Crystal record: Mg2ZnCdSe4 (I-4)

Mg2ZnCdSe4 was derived from MgCdO2 (I-42d) by replacing 50% of the Cd by Zn in an ordered pattern, then replacing O by Se.

We optimised the atoms and lattice with plane-wave r2SCAN in our DFT code, keeping the symmetry. We then ran the hybrid HSE06 (our DFT code) on the result. For comparison we relaxed it with PBEsol (our DFT code) and the machine-learned potential MACE-MPA-0.

Computing times, on virtual CPUs of a shared AMD EPYC server
Method | k-points | One run
r2SCAN (our DFT code) | 7×7×7 | 2 min on 1 CPU
PBEsol (our DFT code) | 7×7×7 | 90 s on 1 CPU
SCAN+rVV10 (VASP) | 7×7×7 | not given
r2SCAN+D3(BJ) (our DFT code) | 7×7×7 | 72 s on 1 CPU
HSE06 (our DFT code) | 4×4×4 | 83 s on 2 CPUs
DSH (our DFT code) | 4×4×4 | 1.9 min on 2 CPUs
MACE-MPA-0 | n/a | under 1 s on 1 CPU
One run is the wall time to compute the 8-atom cell from scratch, at fixed geometry with those k-points, plus any analysis of its bands, orbitals and charges, which differs between methods. One run of DSH (our DFT code) leaves out the run for its permittivity.

The crystal is tetragonal (I-4). Its primitive cell in POSCAR format:
Mg2ZnCdSe4
1.0
-2.9593 2.9593 5.9285
2.9593 -2.9593 5.9285
2.9593 2.9593 -5.9285
Se Mg Zn Cd
4 2 1 1
Direct
0.6173 0.6332 0.5125
0.3668 0.8793 0.9842
0.1207 0.1048 0.4875
0.8952 0.3827 0.0158
0.75 0.25 0.5
0 0 0
0.25 0.75 0.5
0.5 0.5 0

Mg has 4 Se at 2.57 to 2.58 Å; Zn has 4 Se at 2.47 Å; Cd has 4 Se at 2.65 Å.

At 0 K, r2SCAN finds no imaginary vibration at the zone centre.

Property | Method and value
Band gap (eV) | r2SCAN gives 2.32, HSE06 gives 2.73, PBEsol gives 1.65
Formation energy (eV/atom) | r2SCAN gives −1.127, PBEsol gives −0.908, MACE-MPA-0 gives −0.961
Volume per atom (Å³) | r2SCAN gives 25.96, PBEsol gives 25.62, MACE-MPA-0 gives 26.96
Mean static permittivity | r2SCAN gives 8.1, PBEsol gives 8.7
Bulk modulus (GPa) | PBEsol gives 52, MACE-MPA-0 gives 46
Harmonic-mean electron mass (m_e) | r2SCAN gives 0.176, PBEsol gives 0.140
Harmonic-mean hole mass (m_e) | r2SCAN gives 0.43, PBEsol gives 0.35

In r2SCAN the gap is direct; the valence edge is mainly Se p.